Ba2SrCa7Mg2 (I4mm)

Ba2SrCa7Mg2 was built from BaCa4Mg (P4/mmm) by replacing 12.5% of the Ca by Sr in an ordered pattern.

Method
The geometry is from r2SCAN (500 eV cutoff) under symmetry constraints. Values from PBEsol and the machine-learned potential MACE-MPA-0 follow a separate relaxation.

Computing times, on virtual CPUs of a shared AMD EPYC server
Method | k-points | One run
r2SCAN | 5×5×5 | 2.7 min on 1 CPU
PBEsol | 5×5×5 | 1.8 min on 1 CPU
MACE-MPA-0 | n/a | under 1 s on 1 CPU
One run is the wall time to compute the 12-atom cell from scratch, at fixed geometry with those k-points, plus any analysis of its bands, orbitals and charges, which differs between methods.

The density of states is a broadened average over interpolated bands, and can be 20% or more from the value at the Fermi level itself.

Structure
The crystal is tetragonal (I4mm). Its primitive cell in fractional coordinates:
a, b, c = 5.873, 5.873, 15.803 Å; α, β, γ = 100.71°, 100.71°, 90°
Mg 0.2546 0.7546 0.5092
Mg 0.7546 0.2546 0.5092
Sr 0.1879 0.1879 0.3759
Ca 0.6895 0.6895 0.3789
Ca 0.3141 0.3141 0.6281
Ca 0.813 0.813 0.626
Ca 0.0992 0.5992 0.1984
Ca 0.5992 0.0992 0.1984
Ca 0.3964 0.8964 0.7927
Ca 0.8964 0.3964 0.7927
Ba 0.997 0.997 0.9941
Ba 0.4982 0.4982 0.9965

Properties
Property | Method and value
Formation energy (eV/atom) | r2SCAN gives 0.000, PBEsol gives −0.004, MACE-MPA-0 gives −0.007
Volume per atom (Å³) | r2SCAN gives 43.83, PBEsol gives 41.05, MACE-MPA-0 gives 42.69
Bulk modulus (GPa) | PBEsol gives 16, MACE-MPA-0 gives 16
Density of states within 0.4 eV of E_F (states/eV per atom) | r2SCAN gives 1.11, PBEsol gives 1.27
Shear modulus (GPa) | PBEsol gives 8, MACE-MPA-0 gives 9

It has no band gap in r2SCAN.

Stability
At 0 K, r2SCAN finds no imaginary vibration at the zone centre. Its r2SCAN energy of mixing from BaCa4Mg and BaSr4Mg in the P4/mmm structure is +4 meV/atom.